Computed properties of Zr3Mo2AlN6 (P3m1)

This crystal was modelled from Hf3Mo2CrN6 (P3m1; itself made from MoN by substitution) by replacing Hf by Zr, then replacing Cr by Al.

PBEsol: plane-wave DFT, gave the structure
SevenNet-l3i5: machine-learned potential, relaxed for itself

Computing times, on virtual CPUs of a shared Intel Xeon (Granite Rapids) server
Method | k-points | One run
PBEsol | 12×12×2 | 87 s on 1 CPU
r2SCAN | 12×12×2 | 2.8 min on 1 CPU
SevenNet-l3i5 | n/a | under 1 s on 1 CPU
One run is the wall time to compute the 12-atom cell from scratch, at fixed geometry with those k-points, plus any analysis of its bands, orbitals and charges, which differs between methods.

A machine-learned potential finds that this structure, once disturbed, distorts and gains at least 18 meV per atom. The density of states is a broadened average over interpolated bands, and can be 20% or more from the value at the Fermi level itself.

data_Zr3Mo2AlN6
_symmetry_space_group_name_H-M 'P3m1'
_symmetry_Int_Tables_number 156
_cell_length_a 2.965
_cell_length_b 2.965
_cell_length_c 16.874
_cell_angle_alpha 90
_cell_angle_beta 90
_cell_angle_gamma 120
loop_
_atom_site_label
_atom_site_fract_x
_atom_site_fract_y
_atom_site_fract_z
N1 0.6667 0.3333 0.1036
N2 0.3333 0.6667 0.2414
N3 0.6667 0.3333 0.4045
N4 0.3333 0.6667 0.5844
N5 0.6667 0.3333 0.7453
N6 0.3333 0.6667 0.9238
Al1 0 0 0.1686
Mo1 0 0 0.3228
Mo2 0 0 0.665
Zr1 0 0 0.0106
Zr2 0 0 0.4938
Zr3 0 0 0.8361

Property | PBEsol | SevenNet-l3i5
Formation energy (eV/atom) | −1.083 | −0.902
Volume per atom (Å³) | 10.70 | 11.16
Density of states within 0.4 eV of E_F (states/eV per atom) | 0.35 | n/a

It has no band gap in PBEsol, and the states at the Fermi level are mainly Zr d and Mo d.

At 0 K, SevenNet-l3i5 finds it unstable against strain.